Crystal record: BaSrAs (Imm2)

BaSrAs was built from BaSrBi (Imm2; itself made from Sr2Bi by substitution) by replacing Bi by As.

How was it computed?
PBE: plane-wave DFT (VASP), gave the structure
MACE-MPA-0: machine-learned potential, relaxed for itself

Computing times, on virtual CPUs of a shared server
Method | k-points | One run
PBE (VASP) | 8×8×8 | 3.4 min on 4 CPUs
MACE-MPA-0 | n/a | under 1 s on 1 CPU
One run is the wall time to compute the 6-atom cell from scratch, at fixed geometry with those k-points, plus any analysis of its bands, orbitals and charges, which differs between methods.

The density of states is a broadened average over interpolated bands, and can be 20% or more from the value at the Fermi level itself.

Where are the atoms?
The crystal is orthorhombic (Imm2). Its primitive cell in extended XYZ format, in Å:
6
Lattice="5.0419 0 0 0 0 -4.9734 2.5209 8.7305 2.4867" pbc="T T T"
Sr 5.042 0.136 -2.487
Sr 2.521 3.179 -2.487
Ba 5.042 8.653 -2.487
Ba 5.042 5.534 0
As 2.521 6.388 -2.487
As 5.042 2.301 0

What does the calculation predict?
Method | Formation energy (eV/atom) | Volume per atom (Å³) | Bulk modulus (GPa) | Density of states at E_F (states/eV per atom)
PBE | −0.823 | 36.49 | n/a | 0.47
MACE-MPA-0 | −0.814 | 36.25 | 26 | n/a

It has no band gap in PBE, and the states at the Fermi level are mainly Ba d and Sr d.

What is known of its stability?
At 0 K, MACE-MPA-0 finds a vibration that is very soft or unstable.